Relaxed structures: HfZr5N6

The amount of C in HfZr5N6 was varied, by putting it in place of one N atom (next to 6 Zr) in cells of 24 and 12 atoms. In each cell the atoms and the lattice relaxed.

C substituting for N (next to 6 Zr) in HfZr5N6 (C2/m), 8.33% C, relaxed in r2SCAN (VASP):
24
Lattice="0.0002 -0.0001 -6.4841 -0.0038 5.6235 3.2422 7.9419 -2.8088 -1.6214" pbc="T T T"
N 6.67 -1.913 -6.483
Hf 0.009 -0.001 -6.483
C 3.971 -0.003 -6.484
Zr 5.289 -0.924 -4.877
Zr 2.658 0.932 -4.878
N 6.648 0.977 -4.855
N 6.684 -1.904 -3.244
N 3.969 -0.003 -3.243
N 1.277 1.841 -3.24
Zr 5.287 1.875 -3.244
Zr 2.649 3.763 -3.244
Zr 5.29 -0.925 -1.607
Zr 2.66 0.931 -1.606
N 6.642 0.979 -1.629
Zr -0.002 2.817 -1.617
N 3.969 2.816 -1.621
N 1.272 4.716 -1.615
Zr 7.929 0.005 -0.004
N 1.29 1.848 -0.001
Zr 5.281 1.859 0.001
Zr 2.64 3.746 0.002
Hf -0.002 5.62 -0.001
N 3.969 2.815 1.621
N 1.268 4.717 1.614

C substituting for N (next to 6 Zr) in HfZr5N6 (C2/m), 8.33% C, relaxed in PBEsol (VASP):
24
Lattice="0.0005 -0.0004 -6.4396 -0.0028 5.5842 3.2201 7.8847 -2.7878 -1.6106" pbc="T T T"
N 6.612 -1.89 -6.439
Hf 0.008 -0.002 -6.438
C 3.944 -0.002 -6.44
Zr 5.257 -0.921 -4.837
Zr 2.635 0.929 -4.838
N 6.593 0.964 -4.825
N 6.628 -1.885 -3.222
N 3.942 -0.002 -3.22
N 1.274 1.834 -3.218
Zr 5.251 1.863 -3.221
Zr 2.626 3.731 -3.221
Zr 5.257 -0.922 -1.603
Zr 2.636 0.928 -1.602
N 6.588 0.965 -1.615
Zr -0.002 2.796 -1.607
N 3.94 2.797 -1.61
N 1.274 4.678 -1.606
Zr 7.875 0.006 -0.004
N 1.288 1.84 -0.001
Zr 5.248 1.855 0
Zr 2.621 3.722 0.002
Hf -0.001 5.581 -0.001
N 3.94 2.797 1.61
N 1.27 4.679 1.605

C substituting for N (next to 6 Zr) in HfZr5N6 (C2/m), 16.7% C, relaxed in r2SCAN (VASP):
12
Lattice="0 0 -3.2489 0.0062 -5.6387 0 -7.9628 2.82 1.6245" pbc="T T T"
N -1.248 -4.736 -1.624
C -3.976 -2.823 -1.624
Zr -0.006 -2.811 -1.624
N -6.687 -0.965 -1.624
Zr -2.665 -0.958 -1.624
Zr -5.3 0.953 -1.624
Hf -7.954 2.815 -1.624
Zr -2.658 -3.746 0
Zr -5.29 -1.891 0
N -1.289 -1.839 0
N -3.979 0.002 0
N -6.691 1.906 0

C substituting for N (next to 6 Zr) in HfZr5N6 (C2/m), 16.7% C, relaxed in PBEsol (VASP):
12
Lattice="0 0 -3.2272 0.0047 -5.5968 0 -7.9042 2.7971 1.6136" pbc="T T T"
N -1.25 -4.695 -1.614
C -3.947 -2.803 -1.614
Zr -0.005 -2.792 -1.614
N -6.63 -0.956 -1.614
Zr -2.641 -0.944 -1.614
Zr -5.267 0.939 -1.614
Hf -7.897 2.792 -1.614
Zr -2.632 -3.724 0
Zr -5.259 -1.872 0
N -1.289 -1.834 0
N -3.951 0.002 0
N -6.631 1.886 0
